Sn6Te7S2 (P1)

This crystal was built from Sn2Te3 (R-3m) by replacing 22.2% of the Te by S in an ordered pattern.

The geometry is from r2SCAN+rVV10 (VASP, 450 eV cutoff). Values from rev-vdW-DF2 (VASP) follow a separate relaxation.

Computing times, on virtual CPUs of a shared Intel Xeon server
Method | k-points | One run
r2SCAN+rVV10 (VASP) | 5×5×3 | 3.9 min on 16 CPUs
rev-vdW-DF2 (VASP) | 5×5×3 | 3.2 min on 16 CPUs
One run is the wall time to compute the 15-atom cell from scratch, at fixed geometry with those k-points, plus any analysis of its bands, orbitals and charges, which differs between methods.

The formation energy's elemental references include the S8 molecule. The density of states is a broadened average over interpolated bands, and can be 20% or more from the value at the Fermi level itself. The k-mesh alone changes the proportions of a cell here by 1.3%, so axial ratios and single lattice constants are uncertain by about that much.

The crystal is triclinic (P1). Its primitive cell in POSCAR format:
Sn6Te7S2
1.0
6.2713 3.6102 0.1099
6.2654 -3.6003 0.0678
1.9558 1.1474 -9.9509
Sn Te S
6 7 2
Direct
0.4011 0.9929 0.8204
0.73 0.3425 0.8114
0.0664 0.6635 0.8028
0.9419 0.324 0.1957
0.2917 0.6788 0.1859
0.5917 0.9824 0.1867
0.9952 0.9965 0.0054
0.3296 0.3362 0.0055
0.8896 0.6687 0.3553
0.5478 0.3335 0.3608
0.4438 0.6737 0.6433
0.775 0.0061 0.6455
0.1206 0.3221 0.6418
0.6432 0.6813 0.0187
0.2325 0.9977 0.3207

Its r2SCAN+rVV10 energy of mixing from Sn2Te3 and Sn2S3 in the R-3m structure is +25 meV/atom.

Formation energy (eV/atom): r2SCAN+rVV10 gives −0.266, rev-vdW-DF2 gives −0.258
Volume per atom (Å³): r2SCAN+rVV10 gives 30.09, rev-vdW-DF2 gives 29.90
Density of states within 0.4 eV of E_F (states/eV per atom): r2SCAN+rVV10 gives 0.43, rev-vdW-DF2 gives 0.50

It has no band gap in r2SCAN+rVV10, and the states at the Fermi level are mainly Te p and Sn s.